Relaxed structures: Y3PSe2

The outermost plane of Y on both faces of a (10-10) film of Y3PSe2 was replaced by Sc, In or La. The film has 24 atoms in its cell. They relaxed, at the in-plane lattice that an earlier step gave it.

A (10-10) film of Y3PSe2, about 14 Å thick ({211} on the underlying cubic axes), relaxed in PBEsol:
24
Lattice="3.9945 0 0 0 9.8612 0 0 0 25.6846" pbc="T T F"
Se 0 8.255 6.477
Y 0 3.316 6.717
P 1.997 4.858 7.587
Y 1.997 9.738 7.555
Y 0 6.433 8.708
Se 0 1.61 8.837
Se 1.997 8.199 9.933
Y 1.997 3.401 9.985
Y 0 0.004 11.1
P 0 4.949 11.085
Se 1.997 1.658 12.289
Y 1.997 6.416 12.273
Y 0 3.445 13.412
Se 0 8.203 13.396
P 1.997 4.913 14.599
Y 1.997 9.857 14.584
Y 0 6.46 15.7
Se 0 1.662 15.752
Se 1.997 8.252 16.847
Y 1.997 3.428 16.977
Y 0 0.123 18.129
P 0 5.003 18.098
Y 1.997 6.545 18.967
Se 1.997 1.606 19.207

A (10-10) film of Y3PSe2, about 14 Å thick ({211} on the underlying cubic axes), with Sc for the outermost Y, relaxed in PBEsol:
24
Lattice="3.9945 0 0 0 9.8612 0 0 0 25.7291" pbc="T T F"
Se 0 8.266 6.512
Sc 0 3.402 6.974
P 1.997 4.818 7.601
Y 1.997 9.733 7.605
Y 0 6.42 8.727
Se 0 1.625 8.846
Y 1.997 3.39 10.022
Se 1.997 8.186 9.952
Y 0 0.008 11.106
P 0 4.947 11.112
Se 1.997 1.648 12.32
Y 1.997 6.416 12.291
Y 0 3.445 13.438
Se 0 8.213 13.409
P 1.997 4.914 14.617
Y 1.997 9.854 14.624
Y 0 6.471 15.707
Se 0 1.675 15.777
Se 1.997 8.236 16.883
Y 1.997 3.441 17.002
Y 0 0.128 18.124
P 0 5.043 18.128
Sc 1.997 6.459 18.755
Se 1.997 1.595 19.217

A (10-10) film of Y3PSe2, about 14 Å thick ({211} on the underlying cubic axes), with In for the outermost Y, relaxed in PBEsol:
24
Lattice="3.9945 0 0 0 9.8612 0 0 0 25.7291" pbc="T T F"
In 0 3.576 6.295
Se 0 8.325 6.549
P 1.997 4.881 7.643
Y 1.997 9.751 7.708
Y 0 6.415 8.674
Se 0 1.632 8.822
Y 1.997 3.414 9.965
Se 1.997 8.187 9.987
P 0 4.958 11.088
Y 0 0.01 11.215
Se 1.997 1.702 12.277
Y 1.997 6.423 12.303
Y 0 3.438 13.427
Se 0 8.159 13.452
Y 1.997 9.851 14.514
P 1.997 4.903 14.642
Se 0 1.674 15.742
Y 0 6.447 15.765
Se 1.997 8.23 16.907
Y 1.997 3.446 17.055
Y 0 0.11 18.022
P 0 4.981 18.086
Se 1.997 1.536 19.18
In 1.997 6.286 19.434

A (10-10) film of Y3PSe2, about 14 Å thick ({211} on the underlying cubic axes), with La for the outermost Y, relaxed in PBEsol:
24
Lattice="3.9945 0 0 0 9.8612 0 0 0 25.7291" pbc="T T F"
La 0 3.331 6.529
Se 0 8.245 6.489
P 1.997 4.9 7.639
Y 1.997 9.697 7.617
Se 0 1.612 8.822
Y 0 6.437 8.75
Y 1.997 3.389 9.982
Se 1.997 8.198 9.984
Y 0 0.031 11.118
P 0 4.939 11.109
Se 1.997 1.664 12.316
Y 1.997 6.414 12.301
Y 0 3.447 13.429
Se 0 8.197 13.413
P 1.997 4.922 14.621
Y 1.997 9.83 14.611
Se 0 1.663 15.745
Y 0 6.472 15.747
Se 1.997 8.249 16.907
Y 1.997 3.424 16.979
Y 0 0.164 18.112
P 0 4.961 18.09
Se 1.997 1.616 19.241
La 1.997 6.53 19.201
